NiW2Mo (P2/m)

NiW2Mo was derived from TiW2Mo (P2/m; itself made from TaW by substitution) by replacing Ti by Ni.

Method
VASP relaxed the cell in PBEsol, with PBE PAW potentials (Ni, Mo_sv, W_sv), a 450 eV cutoff, Gaussian smearing of 0.1 eV. A copy was also relaxed with the machine-learned potential MACE-MPA-0.

Computing times, on virtual CPUs of a shared server
Method | k-points | One run
PBEsol (VASP) | 15×9×8 | 2.6 min on 1 CPU
r2SCAN (VASP) | 15×9×8 | 4.4 min on 2 CPUs
MACE-MPA-0 | n/a | under 1 s on 1 CPU
One run is the wall time to compute the 4-atom cell from scratch, at fixed geometry with those k-points, plus any analysis of its bands, orbitals and charges, which differs between methods.

A machine-learned potential finds that this structure, once disturbed, distorts and gains at least 29 meV per atom. The density of states is a broadened average over interpolated bands, and can be 20% or more from the value at the Fermi level itself. The properties listed below are for a state with no moment on Ni. The Fermi velocity is from interpolated bands, which at times puts it 10 to 20% too low.

Structure
The crystal is monoclinic (P2/m). Its primitive cell in extended XYZ format, in Å:
4
Lattice="-0.4421 0 -2.5916 0 4.3674 0 5.0963 0 -0.1241" pbc="T T T"
Ni 0 0 0
Mo 2.327 0 -1.358
W 0.923 2.184 -1.971
W 3.731 2.184 -0.745

Properties
Property | PBEsol | MACE-MPA-0
Formation energy (eV/atom) | 0.163 | 0.149
Volume per atom (Å³) | 14.48 | 14.70
Bulk modulus (GPa) | n/a | 264
Density of states at E_F (states/eV per atom) | 0.87 | n/a
Mean Fermi velocity (10⁵ m/s) | 3.5 | n/a

It has no band gap in PBEsol, and the states at the Fermi level are mainly Ni d and W d.

Stability
At 0 K, MACE-MPA-0 finds it unstable, with imaginary vibration in a supercell of 64 atoms (down to 42i cm⁻¹). In PBEsol it is unstable against its elements.